Relaxed structures: CH3F2NOS

Hydrostatic pressure was applied to CH3F2NOS. The atoms and the lattice relaxed at each pressure.

CH3F2NOS (P-1), relaxed in r2SCAN+D3(BJ):
{"group": "P-1", "cell": {"a": 5.079, "b": 6.195, "c": 6.91, "alpha": 69.32, "beta": 80.53, "gamma": 81.0}, "sites": [["C", "2i", 0.3138, 0.3551, 0.3987], ["F", "2i", 0.2204, 0.3099, 0.9815], ["F", "2i", 0.3029, 0.9502, 0.2197], ["H", "2i", 0.2493, 0.415, 0.5308], ["H", "2i", 0.3802, 0.5001, 0.264], ["H", "2i", 0.48, 0.2192, 0.4355], ["N", "2i", 0.0807, 0.2699, 0.36], ["O", "2i", 0.1568, 0.901, 0.8311], ["S", "2i", 0.0836, 0.1628, 0.2014]]}

CH3F2NOS (P-1), at 0.5 GPa, relaxed in r2SCAN+D3(BJ):
{"group": "P-1", "cell": {"a": 4.999, "b": 6.125, "c": 6.818, "alpha": 68.92, "beta": 80.47, "gamma": 80.56}, "sites": [["C", "2i", 0.3159, 0.3565, 0.399], ["F", "2i", 0.223, 0.3111, 0.977], ["F", "2i", 0.3048, 0.9447, 0.2193], ["H", "2i", 0.2492, 0.419, 0.5314], ["H", "2i", 0.3829, 0.5024, 0.2608], ["H", "2i", 0.4853, 0.2184, 0.4384], ["N", "2i", 0.0801, 0.2694, 0.3608], ["O", "2i", 0.1618, 0.8998, 0.8337], ["S", "2i", 0.083, 0.1621, 0.2]]}

CH3F2NOS (P-1), at 0.5 GPa, relaxed in rVV10:
{"group": "P-1", "cell": {"a": 5.071, "b": 6.123, "c": 6.81, "alpha": 68.81, "beta": 79.85, "gamma": 80.61}, "sites": [["C", "2i", 0.3189, 0.36, 0.3995], ["F", "2i", 0.2273, 0.3171, 0.9679], ["F", "2i", 0.3102, 0.941, 0.2176], ["H", "2i", 0.2515, 0.4227, 0.5334], ["H", "2i", 0.3865, 0.5069, 0.2594], ["H", "2i", 0.4856, 0.2201, 0.4388], ["N", "2i", 0.083, 0.273, 0.363], ["O", "2i", 0.1606, 0.8994, 0.8309], ["S", "2i", 0.0846, 0.1641, 0.2004]]}

CH3F2NOS (P-1), at 0.5 GPa, relaxed in r2SCAN+D4:
{"group": "P-1", "cell": {"a": 5.007, "b": 6.132, "c": 6.832, "alpha": 69.02, "beta": 80.5, "gamma": 80.6}, "sites": [["C", "2i", 0.3159, 0.3563, 0.3986], ["F", "2i", 0.2226, 0.3107, 0.9778], ["F", "2i", 0.3046, 0.9452, 0.2194], ["H", "2i", 0.2495, 0.4192, 0.5306], ["H", "2i", 0.3833, 0.5016, 0.2608], ["H", "2i", 0.4848, 0.2182, 0.4381], ["N", "2i", 0.0802, 0.2694, 0.3606], ["O", "2i", 0.1612, 0.9001, 0.8335], ["S", "2i", 0.083, 0.162, 0.2002]]}

CH3F2NOS (P-1), at 1 GPa, relaxed in r2SCAN+D3(BJ):
{"group": "P-1", "cell": {"a": 4.939, "b": 6.08, "c": 6.749, "alpha": 68.58, "beta": 80.45, "gamma": 80.21}, "sites": [["C", "2i", 0.3169, 0.3574, 0.3991], ["F", "2i", 0.2244, 0.3121, 0.9737], ["F", "2i", 0.3063, 0.9409, 0.2192], ["H", "2i", 0.2492, 0.4203, 0.5327], ["H", "2i", 0.3825, 0.5051, 0.2587], ["H", "2i", 0.4898, 0.2186, 0.4389], ["N", "2i", 0.0793, 0.2687, 0.3616], ["O", "2i", 0.1657, 0.8989, 0.8356], ["S", "2i", 0.0823, 0.1614, 0.1991]]}

CH3F2NOS (P-1), at 1 GPa, relaxed in rVV10:
{"group": "P-1", "cell": {"a": 5.011, "b": 6.089, "c": 6.742, "alpha": 68.52, "beta": 79.9, "gamma": 80.36}, "sites": [["C", "2i", 0.3193, 0.3608, 0.4], ["F", "2i", 0.2279, 0.318, 0.965], ["F", "2i", 0.3111, 0.938, 0.2175], ["H", "2i", 0.251, 0.4235, 0.5352], ["H", "2i", 0.3855, 0.5093, 0.2579], ["H", "2i", 0.4894, 0.2206, 0.4397], ["N", "2i", 0.0816, 0.2721, 0.364], ["O", "2i", 0.165, 0.8989, 0.8326], ["S", "2i", 0.0833, 0.1635, 0.1997]]}

CH3F2NOS (P-1), at 1 GPa, relaxed in r2SCAN+D4:
{"group": "P-1", "cell": {"a": 4.947, "b": 6.085, "c": 6.76, "alpha": 68.68, "beta": 80.46, "gamma": 80.26}, "sites": [["C", "2i", 0.3169, 0.3572, 0.399], ["F", "2i", 0.2241, 0.3118, 0.9744], ["F", "2i", 0.3061, 0.9414, 0.2191], ["H", "2i", 0.2494, 0.4206, 0.5322], ["H", "2i", 0.3831, 0.5043, 0.2588], ["H", "2i", 0.4893, 0.2184, 0.439], ["N", "2i", 0.0794, 0.2687, 0.3615], ["O", "2i", 0.1652, 0.8993, 0.8354], ["S", "2i", 0.0823, 0.1614, 0.1993]]}

CH3F2NOS (P-1), at 2 GPa, relaxed in r2SCAN+D3(BJ):
{"group": "P-1", "cell": {"a": 4.852, "b": 6.019, "c": 6.643, "alpha": 68.05, "beta": 80.39, "gamma": 79.67}, "sites": [["C", "2i", 0.318, 0.3592, 0.3989], ["F", "2i", 0.2255, 0.3136, 0.9688], ["F", "2i", 0.3084, 0.9353, 0.2188], ["H", "2i", 0.2488, 0.4233, 0.534], ["H", "2i", 0.3812, 0.5091, 0.2544], ["H", "2i", 0.4964, 0.2195, 0.4397], ["N", "2i", 0.0781, 0.2672, 0.3633], ["O", "2i", 0.1719, 0.898, 0.8377], ["S", "2i", 0.081, 0.1603, 0.198]]}

CH3F2NOS (P-1), at 2 GPa, relaxed in rVV10:
{"group": "P-1", "cell": {"a": 4.921, "b": 6.042, "c": 6.642, "alpha": 68.03, "beta": 80.0, "gamma": 79.94}, "sites": [["C", "2i", 0.3198, 0.3627, 0.3993], ["F", "2i", 0.2279, 0.3188, 0.9604], ["F", "2i", 0.3123, 0.9331, 0.2178], ["H", "2i", 0.2503, 0.4268, 0.5356], ["H", "2i", 0.3834, 0.5129, 0.2531], ["H", "2i", 0.4952, 0.2222, 0.4402], ["N", "2i", 0.0794, 0.2705, 0.3654], ["O", "2i", 0.1722, 0.8986, 0.8347], ["S", "2i", 0.081, 0.1621, 0.1988]]}

CH3F2NOS (P-1), at 2 GPa, relaxed in r2SCAN+D4:
{"group": "P-1", "cell": {"a": 4.858, "b": 6.022, "c": 6.653, "alpha": 68.15, "beta": 80.4, "gamma": 79.72}, "sites": [["C", "2i", 0.3182, 0.359, 0.3989], ["F", "2i", 0.2253, 0.3133, 0.9694], ["F", "2i", 0.3083, 0.9357, 0.2188], ["H", "2i", 0.2489, 0.4238, 0.5334], ["H", "2i", 0.3821, 0.5081, 0.2546], ["H", "2i", 0.4958, 0.2191, 0.4401], ["N", "2i", 0.0782, 0.2672, 0.3632], ["O", "2i", 0.1715, 0.8983, 0.8376], ["S", "2i", 0.081, 0.1602, 0.1982]]}
